Relaxed structures: Cd2Hg2Se3Te

In Cd2Hg2Se3Te, every Cd atom was replaced by Mg, Zn or Pb. Each began in the structure of Cd2Hg2Se3Te, and the atoms and the lattice relaxed within its symmetry.

Zn2Hg2Se3Te (Pm), relaxed in PBEsol (VASP):
{"group": "Pm", "cell": {"a": 7.016, "b": 4.213, "c": 7.286, "beta": 90.01}, "sites": [["Hg", "1a", 0.4825, 0, 0.6521], ["Hg", "1b", 0.4826, 0.5, 0.1765], ["Se", "1a", 0.1089, 0, 0.6644], ["Se", "1a", 0.6473, 0, 0.329], ["Se", "1b", 0.1069, 0.5, 0.1728], ["Te", "1b", 0.6491, 0.5, 0.8343], ["Zn", "1a", 0.9972, 0, 0.3348], ["Zn", "1b", 0.022, 0.5, 0.836]]}

Mg2Hg2Se3Te (Pm), held on the lattice of Cd2Hg2Se3Te, relaxed in PBEsol (VASP):
{"group": "Pm", "cell": {"a": 7.182, "b": 4.396, "c": 7.607, "beta": 90.0}, "sites": [["Hg", "1a", 0.4888, 0, 0.6553], ["Hg", "1b", 0.4886, 0.5, 0.1756], ["Mg", "1a", 0.9971, 0, 0.3332], ["Mg", "1b", 0.032, 0.5, 0.8351], ["Se", "1a", 0.1142, 0, 0.6624], ["Se", "1a", 0.6285, 0, 0.331], ["Se", "1b", 0.1122, 0.5, 0.1727], ["Te", "1b", 0.6352, 0.5, 0.8346]]}
